Relaxed structures from a DFT study of interstitial N in TiO2 (I41/amd)

They can include metastable forms and reference structures, such as a clean host or a free molecule. Learned potentials proposed many of the starting structures, and made any amorphous part.

A periodic cell (NO96Ti48, charge -1), relaxed in r2SCAN:
145
Lattice="0 -7.5551 9.58 0 7.5551 9.58 -11.3326 -7.5551 0" pbc="T T T"
O -3.84 -2.847 0.818
Ti -7.56 -4.726 1.203
Ti -0.019 -0.944 1.2
O -5.676 -4.741 1.608
O -1.864 -0.952 1.65
O -11.323 -8.499 3.198
O -7.557 -4.715 3.196
O -3.778 -4.715 3.187
O -3.775 -0.944 3.189
Ti -9.45 -8.497 3.594
Ti -9.445 -4.719 3.605
Ti -5.665 -4.721 3.593
Ti -5.662 -0.945 3.603
Ti -1.895 -0.948 3.595
O -9.439 -6.608 4.003
O -5.662 -6.608 4.002
O -5.667 -2.832 4.012
O -1.883 -2.834 4.01
O -1.884 0.939 4.009
O -9.465 -8.498 5.581
O -9.437 -4.72 5.593
O -5.641 -4.722 5.578
O -1.906 -4.723 5.578
O -5.66 -0.945 5.609
O -1.885 -0.947 5.602
O -1.906 2.83 5.578
Ti -9.444 -10.382 5.991
Ti -9.442 -6.613 5.991
Ti -5.669 -6.603 5.999
Ti -9.434 -2.827 5.991
Ti -5.657 -2.835 6
Ti -1.885 -2.834 5.998
Ti -5.657 0.943 6.001
Ti -1.884 0.941 5.997
O -11.331 -10.401 6.402
O -3.773 -6.703 6.419
O -11.331 -6.598 6.401
O -7.561 -6.632 6.385
O -11.316 -2.816 6.382
O -7.544 -2.846 6.403
O -3.771 -2.832 6.409
O -3.771 0.942 6.408
O -5.692 -6.404 7.943
O -1.847 -6.406 7.942
O -1.847 4.522 7.942
O -9.432 -10.354 7.974
O -9.432 -6.643 7.975
O -5.662 -2.854 7.991
O -9.443 -2.797 7.975
O -1.875 -2.838 7.987
O -1.875 0.946 7.986
O -5.662 0.967 7.991
Ti -11.316 -10.387 8.391
Ti -7.533 -10.399 8.381
Ti -11.316 -6.613 8.392
Ti -7.532 -6.603 8.382
Ti -3.763 -6.632 8.389
Ti -0.006 -6.601 8.379
Ti -7.555 -2.835 8.392
Ti -3.768 -2.839 8.398
Ti -7.555 0.941 8.392
Ti -3.767 0.956 8.397
Ti -0.006 4.713 8.38
O -11.258 -12.265 8.805
O -11.325 -8.501 8.803
O -7.463 -8.5 8.782
O -4.574 -8.495 8.845
N -3.119 -8.498 8.817
O -11.261 -4.735 8.805
O -7.619 -4.712 8.805
O -3.738 -4.717 8.803
O -7.538 -0.946 8.8
O -3.768 -0.942 8.797
O -3.733 2.833 8.801
O -0.093 6.61 8.778
O -7.549 -10.389 10.368
O -7.553 -6.613 10.369
O -3.83 -6.593 10.399
O -0.001 -6.612 10.366
O -11.324 -2.832 10.366
O -7.557 -2.832 10.383
O -3.786 -2.827 10.38
O -0.008 -2.832 10.385
O -7.556 0.94 10.382
O -3.784 0.943 10.379
O -0.008 0.942 10.385
Ti -11.331 -12.277 10.784
Ti -7.541 -8.502 10.784
Ti -3.786 -8.497 10.753
Ti -11.33 -4.722 10.783
Ti -7.56 -4.722 10.784
Ti -3.781 -4.729 10.773
Ti -7.557 -0.947 10.791
Ti -3.78 -0.942 10.784
Ti -0.001 -0.945 10.793
Ti -3.781 2.846 10.773
O -9.446 -12.277 11.201
O -9.443 -8.499 11.189
O -5.702 -8.496 11.245
O -9.445 -4.723 11.201
O -5.676 -4.706 11.188
O -1.887 -4.729 11.186
O -9.446 -0.943 11.187
O -5.667 -0.944 11.199
O -1.892 -0.945 11.197
O -1.886 2.845 11.185
O -7.568 -8.501 12.786
O -7.557 -4.728 12.776
O -3.779 -4.731 12.768
O -0.001 -4.725 12.775
O -7.555 -0.946 12.776
O -3.778 -0.945 12.78
O -0.002 -0.945 12.776
O -0.002 2.833 12.775
Ti -9.44 -8.497 13.177
Ti -9.446 -4.72 13.184
Ti -5.665 -4.725 13.173
Ti -1.893 -4.729 13.175
Ti -5.666 -0.946 13.189
Ti -1.889 -0.948 13.187
Ti -1.893 2.833 13.174
O -9.449 -10.387 13.584
O -9.448 -6.608 13.584
O -5.669 -6.613 13.592
O -9.443 -2.833 13.582
O -5.662 -2.838 13.582
O -1.894 -2.84 13.58
O -1.894 0.946 13.58
O -9.415 -8.498 15.163
O -9.438 -4.72 15.173
O -5.642 -4.724 15.158
O -5.688 -0.945 15.178
O -1.855 -0.947 15.174
Ti -9.434 -6.613 15.571
Ti -5.671 -2.844 15.579
Ti -1.876 -2.841 15.576
Ti -1.875 0.95 15.576
O -11.315 -6.628 15.961
O -7.544 -6.601 15.984
O -7.561 -2.812 15.963
O -3.773 -2.742 15.999
O -5.692 -3.039 17.524
O -9.443 -6.649 17.555
Ti -3.764 -2.807 17.968
O -7.621 -4.735 18.385

A periodic cell (NO96Ti48, charge +1), relaxed in r2SCAN:
145
Lattice="0 -7.5551 9.58 0 7.5551 9.58 -11.3326 -7.5551 0" pbc="T T T"
O -3.959 -2.67 0.82
Ti -7.551 -4.721 1.193
Ti -0.003 -0.949 1.227
O -5.653 -4.684 1.604
O -1.834 -0.713 1.794
O -11.283 -8.576 3.245
O -7.548 -4.725 3.184
O -3.779 -4.723 3.189
O -3.779 -0.928 3.326
Ti -9.416 -8.502 3.61
Ti -9.438 -4.723 3.591
Ti -5.674 -4.713 3.603
Ti -1.808 -0.952 3.679
Ti -5.732 -0.942 3.656
O -9.432 -6.611 4
O -5.661 -6.609 3.989
O -5.673 -2.833 4.018
O -1.896 -2.836 4.025
O -1.853 0.94 4.039
O -1.854 2.828 5.534
O -9.455 -8.497 5.585
O -9.435 -4.721 5.577
O -5.66 -4.728 5.587
O -1.893 -4.734 5.59
O -5.686 -0.94 5.629
O -1.863 -0.941 5.659
Ti -9.462 -10.392 5.981
Ti -9.439 -6.607 5.985
Ti -5.676 -6.62 5.972
Ti -9.415 -2.828 5.967
Ti -5.668 -2.84 6.003
Ti -1.882 -2.847 6.01
Ti -1.865 0.957 6
O -11.284 -2.76 6.333
O -11.322 -6.588 6.41
O -7.55 -6.611 6.392
O -3.78 -6.615 6.383
O -7.543 -2.845 6.402
O -3.777 -2.831 6.403
O -0.002 -2.847 6.401
O -3.773 0.972 6.407
O -1.832 4.474 7.784
O -9.439 -10.395 7.979
O -5.655 -6.653 7.971
O -1.913 -6.691 7.98
O -9.432 -6.639 7.978
O -9.447 -2.835 7.968
O -5.663 -2.835 7.99
O -1.889 -2.839 7.989
O -5.667 0.956 7.988
O -1.882 0.975 7.998
Ti -3.783 -6.532 8.348
Ti -0.004 4.713 8.35
Ti -11.319 -10.4 8.391
Ti -7.545 -10.399 8.372
Ti -11.319 -6.608 8.396
Ti -7.555 -6.627 8.383
Ti -7.564 -2.844 8.389
Ti -3.777 -2.813 8.364
Ti -7.565 0.939 8.389
Ti -3.769 0.913 8.356
O -3.975 -8.665 8.747
O -11.329 -8.501 8.787
O -7.508 -8.517 8.788
O -11.266 -4.72 8.802
O -7.543 -4.733 8.779
O -3.776 -4.722 8.756
O -0.022 -4.741 8.773
O -7.556 -0.949 8.788
O -3.772 -0.94 8.793
O -3.776 2.813 8.828
O -0.07 6.584 8.794
N -3.028 -9.441 9.573
O -3.772 -6.6 10.325
O -11.273 -14.177 10.355
O -11.327 -10.399 10.366
O -7.51 -10.384 10.367
O -7.592 -6.617 10.361
O -7.558 -2.842 10.369
O -3.775 -2.845 10.363
O -7.541 0.942 10.377
O -3.775 0.936 10.398
O -0.024 0.95 10.382
O -0.071 4.738 10.364
Ti -11.314 -12.295 10.76
Ti -11.321 -8.504 10.764
Ti -7.548 -8.503 10.784
Ti -7.566 -4.733 10.767
Ti -3.774 -4.701 10.794
Ti -3.776 -0.973 10.794
Ti -7.563 -0.95 10.768
Ti -3.779 2.744 10.802
Ti -0.001 2.847 10.774
Ti -3.78 -8.324 11.042
O -9.43 -12.26 11.177
O -9.439 -8.501 11.176
O -1.882 -4.758 11.156
O -9.456 -4.695 11.18
O -5.667 -4.745 11.163
O -5.663 -0.953 11.168
O -1.889 -0.952 11.165
O -9.448 -0.949 11.186
O -1.912 2.899 11.175
O -5.689 -8.37 11.276
O -11.32 -12.306 12.745
O -3.775 -4.759 12.745
O -7.561 -4.749 12.749
O -7.582 -8.53 12.789
O -3.777 -0.951 12.754
O -7.544 -0.94 12.754
O -0.003 -0.935 12.754
O -0.01 2.843 12.762
Ti -1.866 -4.751 13.145
Ti -1.883 -0.946 13.148
Ti -9.462 -8.494 13.175
Ti -9.45 -4.722 13.171
Ti -5.682 -4.739 13.154
Ti -5.669 -0.94 13.153
Ti -1.886 2.836 13.185
O -5.684 -2.843 13.526
O -1.862 -2.846 13.495
O -9.456 -10.391 13.57
O -9.458 -6.606 13.574
O -5.693 -6.612 13.6
O -9.402 -2.843 13.585
O -1.892 0.948 13.566
O -5.687 -4.726 15.133
O -1.895 -0.951 15.128
O -5.675 -0.95 15.14
O -9.402 -8.49 15.15
O -9.462 -4.727 15.161
Ti -5.73 -2.836 15.501
Ti -1.807 -2.847 15.474
Ti -9.45 -6.61 15.565
Ti -5.682 -6.595 15.583
Ti -1.887 0.925 15.55
O -3.776 -2.853 15.831
O -7.581 -2.812 15.945
O -7.562 -6.585 15.986
O -0.011 0.929 15.974
O -5.689 -2.975 17.458
O -9.456 -6.648 17.556
Ti -3.775 -3.015 17.694
Ti -0.004 0.918 17.961
O -7.592 -4.729 18.375

A periodic cell (NO96Ti48, charge +3), relaxed in r2SCAN:
145
Lattice="0 -7.5551 9.58 0 7.5551 9.58 -11.3326 -7.5551 0" pbc="T T T"
O -3.683 -2.827 0.79
N -9.74 -6.33 1.077
Ti -7.317 -4.73 1.13
O -11 -6.541 1.16
O -5.587 -4.626 1.595
O -1.858 -0.839 1.599
O -7.654 -4.729 3.05
O -11.322 -8.552 3.207
O -3.779 -4.728 3.199
O -3.765 -0.95 3.176
Ti -9.411 -8.545 3.599
Ti -5.653 -4.716 3.613
Ti -1.889 -0.939 3.598
Ti -9.435 -4.708 3.783
O -9.472 -6.625 3.993
O -5.697 -6.602 3.979
O -5.699 -2.84 3.99
O -1.888 -2.835 3.994
O -1.834 0.955 3.991
O -9.44 -8.525 5.596
O -9.44 -4.718 5.617
O -5.702 -4.719 5.559
O -1.886 -4.724 5.584
O -5.647 -0.955 5.568
O -1.903 -0.945 5.578
O -1.887 2.838 5.579
Ti -9.429 -10.422 6
Ti -9.438 -6.686 5.992
Ti -5.699 -6.618 5.97
Ti -9.433 -2.764 6.021
Ti -5.673 -2.824 5.986
Ti -1.915 -2.837 5.979
Ti -5.625 0.929 5.967
Ti -1.889 0.93 5.984
O -11.33 -6.611 6.377
O -7.567 -6.621 6.384
O -3.809 -6.588 6.378
O -3.786 -2.851 6.391
O -7.56 -2.828 6.4
O -0.005 -2.833 6.394
O -3.763 0.954 6.382
O -0.004 4.745 6.404
O -9.459 -10.47 7.987
O -9.447 -6.638 7.963
O -5.687 -6.617 7.962
O -1.922 -6.635 7.958
O -1.893 -2.862 7.975
O -9.458 -2.788 7.991
O -5.672 -2.821 7.974
O -5.64 0.908 7.955
O -1.884 0.947 7.965
O -1.887 4.764 7.973
Ti -0.009 -2.796 8.325
Ti 0.001 0.958 8.331
Ti -7.562 -10.396 8.381
Ti -7.559 -6.625 8.386
Ti -3.813 -6.617 8.384
Ti -7.548 -2.846 8.389
Ti -3.785 -2.832 8.383
Ti -7.502 0.913 8.374
Ti -3.768 0.939 8.388
Ti -0.014 4.725 8.351
O -7.568 -8.52 8.79
O -3.799 -8.499 8.786
O -11.32 -4.708 8.766
O -7.591 -4.734 8.779
O -3.813 -4.727 8.789
O -7.601 -0.951 8.795
O -0.005 -0.951 8.764
O -3.756 -0.949 8.79
O -3.762 2.832 8.791
O -0.098 -4.812 8.89
O -11.331 -0.851 8.911
O -11.328 -6.604 10.336
O -7.653 -10.421 10.375
O -11.29 -10.318 10.373
O -7.543 -6.624 10.366
O -3.821 -6.613 10.366
O -7.501 -2.854 10.361
O -3.763 -2.845 10.366
O -7.319 0.924 10.357
O -3.796 0.941 10.371
O -0.079 4.66 10.372
O -9.497 -12.641 10.777
Ti -7.553 -8.516 10.774
Ti -3.774 -8.496 10.772
Ti -11.329 -8.425 10.795
Ti -11.311 -4.777 10.784
Ti -7.577 -4.739 10.764
Ti -3.892 -4.725 10.754
Ti -0.265 -4.473 10.789
Ti -7.519 -0.974 10.78
Ti -3.773 -0.951 10.774
Ti -3.686 2.832 10.761
Ti -0.006 6.395 10.844
O -5.663 -8.557 11.168
O -9.444 -8.469 11.188
O -1.973 -4.763 11.183
O -9.448 -4.713 11.178
O -5.694 -4.728 11.199
O -9.427 -1.135 11.209
O -5.646 -1.024 11.194
O -1.878 -0.95 11.182
O -1.865 2.786 11.198
O -11.241 -12.194 12.666
O -11.325 -8.475 12.762
O -7.548 -8.495 12.758
O -11.325 -4.736 12.762
O -7.566 -4.736 12.763
O -3.788 -4.715 12.787
O -7.544 -0.907 12.765
O -3.768 -0.934 12.769
Ti -9.431 -8.485 13.163
Ti -5.663 -8.505 13.158
Ti -9.445 -4.732 13.182
Ti -5.702 -4.721 13.206
Ti -1.957 -4.721 13.226
Ti -5.648 -0.954 13.176
Ti -1.886 -0.946 13.169
Ti -1.886 2.833 13.194
O -9.426 -10.365 13.6
O -9.421 -6.612 13.59
O -5.658 -6.618 13.571
O -9.418 -2.855 13.599
O -5.682 -2.835 13.59
O -1.86 -2.836 13.57
O -1.893 0.942 13.58
O -9.447 -8.483 15.178
O -9.447 -4.733 15.171
O -5.679 -4.727 15.167
O -5.658 -0.944 15.159
O -1.915 -0.946 15.158
Ti -1.971 0.94 15.541
Ti -9.367 -6.606 15.57
Ti -5.666 -2.832 15.576
Ti -1.907 -2.817 15.572
O -0.009 0.929 15.937
O -7.527 -6.635 15.965
O -7.558 -2.831 15.985
O -3.781 -2.848 15.976
O -9.433 -6.57 17.556
O -5.667 -2.831 17.569
Ti -0.029 0.935 17.766
Ti -3.788 -2.828 17.969
O -7.493 -4.741 18.345

A periodic cell (NO96Ti48, charge +5), relaxed in r2SCAN:
145
Lattice="0 -7.5551 9.58 0 7.5551 9.58 -11.3326 -7.5551 0" pbc="T T T"
O -3.733 -2.836 0.799
O -10.573 -6.595 1.146
N -9.448 -6.055 1.161
Ti -7.284 -4.505 1.201
O -5.584 -4.826 1.593
O -1.847 -0.822 1.596
O -7.653 -4.688 3.077
O -11.323 -8.504 3.211
O -3.776 -4.68 3.2
O -3.763 -0.98 3.173
Ti -9.445 -8.552 3.647
Ti -5.614 -4.725 3.644
Ti -1.892 -0.939 3.601
Ti -9.448 -4.686 3.823
O -9.447 -6.62 3.995
O -5.7 -6.601 3.993
O -5.719 -2.836 3.977
O -1.857 -2.834 3.995
O -1.861 0.951 3.996
O -9.448 -8.537 5.622
O -9.448 -4.707 5.645
O -5.688 -4.713 5.569
O -1.885 -4.731 5.574
O -5.635 -0.95 5.563
O -1.893 -0.953 5.582
O -1.878 2.84 5.575
Ti -5.563 0.933 5.929
Ti -9.45 -10.444 6.019
Ti -9.447 -6.688 5.989
Ti -5.695 -6.624 5.972
Ti -5.657 -2.809 5.975
Ti -1.916 -2.844 5.978
Ti -9.445 -2.741 6.037
Ti -1.869 0.927 5.972
O -11.326 -6.61 6.367
O -7.569 -6.608 6.369
O -3.82 -6.591 6.369
O -3.784 -2.851 6.388
O -7.562 -2.81 6.416
O -0.002 -2.843 6.418
O -3.744 0.961 6.364
O 0 4.739 6.415
O -1.931 -6.644 7.936
O -5.634 0.918 7.933
O -9.45 -10.553 8.026
O -9.449 -6.638 7.954
O -5.693 -6.619 7.963
O -1.892 -2.885 7.982
O -5.677 -2.78 7.972
O -9.447 -2.705 8.016
O -1.873 0.93 7.962
O -1.886 4.776 7.971
Ti -7.516 0.921 8.165
Ti -7.552 -10.355 8.339
Ti -7.566 -6.611 8.329
Ti -0.017 -2.805 8.341
Ti 0 0.944 8.325
Ti -3.812 -6.619 8.387
Ti -7.536 -2.855 8.355
Ti -3.781 -2.83 8.39
Ti -3.754 0.935 8.384
Ti -0.025 4.699 8.351
O -11.312 -8.53 8.756
O -7.588 -8.524 8.756
O -3.802 -8.505 8.783
O -11.299 -4.711 8.752
O -7.602 -4.707 8.757
O -3.822 -4.724 8.788
O -3.761 -0.95 8.779
O -3.736 2.832 8.784
O -0.098 -4.878 8.921
O -7.556 -0.819 8.947
O -0.005 6.733 8.95
O -11.309 -6.619 10.325
O -7.581 -6.616 10.33
O -3.753 0.939 10.348
O -7.502 -10.341 10.384
O -3.816 -6.614 10.355
O -7.424 -2.905 10.372
O -3.826 -2.833 10.376
O -0.067 -2.79 10.386
O -0.138 4.645 10.37
Ti -3.895 -4.727 10.748
O -8.318 0.964 10.722
Ti -3.667 2.826 10.744
O -9.448 -12.336 10.78
Ti -3.753 -8.491 10.768
Ti -7.544 -8.437 10.801
Ti -11.317 -4.796 10.784
Ti -7.583 -4.791 10.783
Ti -0.28 -4.508 10.786
Ti -11.324 -1.193 10.843
Ti -7.57 -1.186 10.84
Ti -3.805 -0.937 10.765
Ti -0.02 -0.884 10.795
O -9.45 -8.535 11.168
O -5.66 -8.489 11.172
O -5.7 -4.781 11.197
O -1.979 -4.831 11.179
O -9.448 -4.676 11.166
O -9.447 -1.297 11.25
O -1.903 -0.93 11.168
O -5.716 -0.819 11.175
O -1.864 2.763 11.192
O -11.24 -12.243 12.66
O -7.556 -8.46 12.747
O -11.327 -4.754 12.75
O -0.009 -0.91 12.746
O -7.573 -4.749 12.753
O -3.788 -4.678 12.784
O -3.801 -0.983 12.75
O -7.572 -0.946 12.791
Ti -9.451 -8.495 13.139
Ti -5.651 -8.507 13.145
Ti -1.914 -0.955 13.149
Ti -9.451 -4.722 13.17
Ti -5.691 -4.712 13.195
Ti -1.956 -4.724 13.228
Ti -5.668 -0.936 13.18
Ti -1.881 2.836 13.195
O -9.445 -10.361 13.605
O -9.45 -6.613 13.561
O -5.627 -6.614 13.557
O -9.45 -2.865 13.631
O -5.708 -2.829 13.575
O -1.842 -2.84 13.558
O -1.938 0.935 13.558
O -1.925 -0.954 15.14
O -9.453 -8.484 15.16
O -9.447 -4.745 15.166
O -5.684 -4.725 15.156
O -5.67 -0.948 15.162
Ti -9.45 -6.607 15.52
Ti -2.002 0.929 15.513
Ti -5.648 -2.839 15.559
Ti -1.905 -2.816 15.561
O -7.536 -6.646 15.904
O -0.031 0.913 15.907
O -3.781 -2.85 15.971
O -7.562 -2.838 15.997
O -9.448 -6.575 17.509
O -5.673 -2.881 17.564
Ti -0.049 0.917 17.749
Ti -3.787 -2.829 17.971
O -7.466 -4.872 18.496

A periodic cell (NO96Ti48, atomic moments summing to 0.8 μB), relaxed in r2SCAN:
145
Lattice="0 -7.5551 9.58 0 7.5551 9.58 -11.3326 -7.5551 0" pbc="T T T"
O -3.802 -2.793 0.781
Ti -7.562 -4.724 1.202
Ti -0.002 -0.944 1.195
O -5.669 -4.707 1.605
O -1.879 -0.946 1.652
O -11.319 -8.498 3.196
O -7.554 -4.717 3.195
O -3.777 -4.698 3.189
O -3.779 -0.944 3.226
Ti -9.435 -8.495 3.6
Ti -9.443 -4.718 3.607
Ti -5.669 -4.717 3.596
Ti -5.717 -0.943 3.637
Ti -1.845 -0.945 3.626
O -9.441 -6.607 4.005
O -5.662 -6.605 4
O -5.675 -2.828 4.02
O -1.878 -2.829 4.017
O -1.879 0.939 4.017
O -9.475 -8.497 5.58
O -9.44 -4.72 5.595
O -5.645 -4.717 5.578
O -1.906 -4.717 5.578
O -5.672 -0.944 5.617
O -1.881 -0.945 5.609
O -1.905 2.827 5.578
Ti -9.447 -10.382 5.992
Ti -9.448 -6.612 5.992
Ti -5.678 -6.6 5.993
Ti -9.435 -2.827 5.994
Ti -5.662 -2.839 6.013
Ti -1.886 -2.837 6.009
Ti -1.886 0.948 6.01
Ti -5.663 0.951 6.014
O -3.777 -6.687 6.414
O -7.564 -6.637 6.384
O -11.318 -2.808 6.38
O -7.547 -2.848 6.41
O -3.774 -2.825 6.42
O -0.002 -2.848 6.408
O -3.775 0.938 6.421
O -0.002 0.96 6.409
O -5.7 -6.384 7.94
O -1.847 -6.382 7.934
O -1.846 4.494 7.934
O -9.435 -10.349 7.977
O -9.436 -6.65 7.978
O -5.663 -2.855 8.001
O -9.446 -2.793 7.978
O -1.881 -2.84 7.996
O -1.882 0.948 7.997
O -5.664 0.965 8.002
Ti -11.317 -10.388 8.397
Ti -7.542 -10.4 8.381
Ti -11.318 -6.614 8.398
Ti -7.544 -6.603 8.381
Ti -3.777 -6.55 8.369
Ti -0.01 -6.6 8.378
Ti -7.561 -2.836 8.398
Ti -3.771 -2.823 8.408
Ti -7.564 0.941 8.398
Ti -3.772 0.935 8.409
Ti -0.007 4.71 8.379
O -4.502 -8.502 8.679
N -3.15 -8.5 8.658
O -11.251 -12.265 8.808
O -11.331 -8.501 8.808
O -7.452 -8.502 8.782
O -11.254 -4.736 8.808
O -7.633 -4.713 8.808
O -3.746 -4.708 8.818
O -7.543 -0.947 8.805
O -3.774 -0.945 8.814
O -3.744 2.818 8.818
O -0.105 6.61 8.779
O -7.553 -10.386 10.367
O -3.801 -6.651 10.36
O -7.557 -6.618 10.37
O 0.001 -6.615 10.367
O -11.331 -2.83 10.367
O -7.544 -2.835 10.389
O -3.781 -2.839 10.401
O -0.014 -2.833 10.39
O -7.545 0.941 10.389
O -3.782 0.949 10.401
O -0.013 0.943 10.39
Ti -11.324 -12.279 10.783
Ti -7.558 -8.503 10.778
Ti -11.324 -4.721 10.783
Ti -7.562 -4.725 10.783
Ti -3.776 -4.734 10.794
Ti -7.55 -0.947 10.789
Ti -3.779 -0.946 10.808
Ti -0.005 -0.946 10.791
Ti -3.776 2.844 10.793
Ti -3.787 -8.5 10.921
O -9.443 -12.276 11.202
O -9.443 -8.5 11.188
O -5.688 -8.499 11.244
O -9.444 -4.723 11.202
O -5.669 -4.74 11.186
O -1.886 -4.748 11.187
O -9.447 -0.945 11.184
O -5.664 -0.946 11.204
O -1.892 -0.946 11.203
O -1.886 2.856 11.187
O -7.573 -8.498 12.783
O -7.554 -4.726 12.776
O -3.777 -4.745 12.77
O 0.001 -4.724 12.776
O -7.555 -0.944 12.777
O -3.778 -0.945 12.79
O -0.002 -0.943 12.778
O 0.001 2.836 12.776
Ti -9.456 -8.496 13.184
Ti -9.444 -4.719 13.187
Ti -5.669 -4.725 13.176
Ti -1.884 -4.727 13.178
Ti -5.667 -0.944 13.194
Ti -1.889 -0.947 13.193
Ti -1.884 2.835 13.178
O -9.447 -10.387 13.586
O -9.446 -6.608 13.586
O -5.675 -6.614 13.601
O -9.442 -2.831 13.584
O -5.662 -2.838 13.58
O -1.892 -2.84 13.578
O -1.893 0.948 13.578
O -9.41 -8.497 15.163
O -9.44 -4.719 15.175
O -5.647 -4.726 15.158
O -5.685 -0.944 15.179
O -1.867 -0.946 15.177
Ti -9.435 -6.611 15.575
Ti -5.678 -2.844 15.574
Ti -1.873 -2.844 15.572
Ti -1.873 0.954 15.572
O -11.319 -6.634 15.96
O -7.547 -6.596 15.991
O -7.564 -2.805 15.962
O -3.777 -2.758 15.995
O -5.7 -3.062 17.52
O -9.447 -6.652 17.558
Ti -3.774 -2.895 17.949
O -7.633 -4.736 18.387

A periodic cell (NO96Ti48, charge +2, atomic moments summing to 0.8 μB), relaxed in r2SCAN:
145
Lattice="0 -7.5551 9.58 0 7.5551 9.58 -11.3326 -7.5551 0" pbc="T T T"
O -3.699 -2.825 0.79
N -9.709 -6.353 1.028
Ti -7.38 -4.731 1.159
O -5.614 -4.621 1.6
O -1.869 -0.846 1.596
O -7.613 -4.722 3.099
O -3.781 -4.727 3.195
O 0 -0.993 3.207
O -3.772 -0.946 3.173
Ti -9.428 -8.538 3.586
Ti -5.662 -4.71 3.611
Ti -1.892 -0.937 3.598
Ti -9.452 -4.734 3.699
O -9.487 -6.627 3.988
O -5.686 -6.598 3.986
O -5.688 -2.832 3.994
O -1.899 -2.833 3.995
O -1.857 0.955 3.996
O -9.441 -8.517 5.589
O -9.446 -4.727 5.573
O -5.69 -4.714 5.568
O -1.886 -4.721 5.587
O -5.652 -0.946 5.567
O -1.902 -0.942 5.578
O -1.893 2.841 5.58
Ti -9.434 -10.407 5.993
Ti -9.444 -6.664 5.987
Ti -5.689 -6.611 5.976
Ti -9.438 -2.793 5.989
Ti -5.676 -2.819 5.985
Ti -1.913 -2.834 5.983
Ti -5.643 0.939 5.968
Ti -1.895 0.935 5.988
O -7.566 -6.612 6.382
O -3.795 -6.593 6.387
O -7.564 -2.83 6.391
O -3.787 -2.843 6.391
O -0.006 -2.831 6.394
O -0.002 0.947 6.384
O -3.77 0.955 6.388
O -0.004 4.734 6.392
O -9.456 -10.434 7.98
O -9.448 -6.632 7.963
O -5.683 -6.611 7.964
O -1.903 -6.623 7.98
O -9.457 -2.811 7.972
O -5.677 -2.811 7.973
O -1.897 -2.842 7.972
O -5.654 0.922 7.955
O -1.889 0.949 7.971
O -1.887 4.758 7.97
Ti -0.006 -2.813 8.337
Ti -0.002 0.953 8.347
Ti -7.564 -10.397 8.383
Ti -7.559 -6.62 8.382
Ti -3.8 -6.611 8.381
Ti -7.558 -2.838 8.384
Ti -3.787 -2.827 8.383
Ti -7.52 0.928 8.38
Ti -3.778 0.945 8.387
Ti -0.008 4.73 8.352
O -7.564 -8.514 8.788
O -3.798 -8.496 8.784
O -0.072 -4.756 8.848
O -11.325 -4.709 8.771
O -7.589 -4.729 8.776
O -3.808 -4.721 8.785
O -7.623 -0.943 8.796
O -3.767 -0.942 8.791
O -0.011 -0.948 8.776
O -3.767 2.836 8.792
O -11.32 -0.88 8.873
O -7.642 -10.413 10.379
O -11.297 -10.338 10.383
O -11.327 -6.601 10.35
O -7.547 -6.618 10.363
O -3.817 -6.61 10.364
O -7.497 -2.847 10.355
O -3.761 -2.839 10.367
O -7.29 0.931 10.361
O -3.814 0.946 10.373
O -0.086 4.683 10.366
O -11.08 -14.105 10.625
Ti -7.558 -8.51 10.772
Ti -3.779 -8.494 10.771
Ti -11.322 -4.756 10.778
Ti -7.573 -4.73 10.762
Ti -3.865 -4.723 10.759
Ti -0.208 -4.529 10.797
Ti -7.532 -0.961 10.777
Ti -3.781 -0.946 10.776
Ti -0.001 -0.885 10.788
Ti -3.715 2.836 10.769
Ti -0.011 6.453 10.825
O -9.497 -12.591 10.967
O -9.447 -8.472 11.182
O -5.668 -8.544 11.168
O -1.949 -4.768 11.173
O -9.45 -4.699 11.172
O -5.687 -4.725 11.188
O -9.436 -1.16 11.206
O -5.654 -1.031 11.195
O -1.887 -0.936 11.182
O -1.878 2.789 11.194
O -11.311 -12.177 12.721
O -7.553 -8.493 12.757
O -11.33 -4.718 12.759
O -7.563 -4.732 12.757
O -3.787 -4.707 12.772
O -7.553 -0.888 12.761
O -3.775 -0.919 12.768
O 0 -0.934 12.761
Ti -9.439 -8.493 13.163
Ti -5.666 -8.499 13.159
Ti -9.445 -4.729 13.172
Ti -5.69 -4.714 13.191
Ti -1.933 -4.716 13.222
Ti -5.66 -0.943 13.173
Ti -1.892 -0.937 13.17
Ti -1.889 2.833 13.189
O -9.427 -10.381 13.571
O -9.438 -6.609 13.571
O -5.659 -6.611 13.567
O -9.417 -2.848 13.595
O -5.687 -2.827 13.587
O -1.899 -2.823 13.577
O -1.883 0.947 13.589
O -9.452 -8.493 15.16
O -9.449 -4.729 15.16
O -5.672 -4.72 15.16
O -5.664 -0.939 15.161
O -1.901 -0.938 15.164
Ti -9.392 -6.603 15.56
Ti -5.67 -2.827 15.573
Ti -1.906 -2.812 15.569
Ti -1.937 0.945 15.565
O -7.534 -6.627 15.959
O -7.558 -2.834 15.983
O -3.784 -2.836 15.977
O -0.005 0.943 15.974
O -9.429 -6.578 17.515
O -5.671 -2.838 17.569
Ti -11.33 -6.599 17.844
Ti -3.786 -2.826 17.966
O -7.534 -4.737 18.356
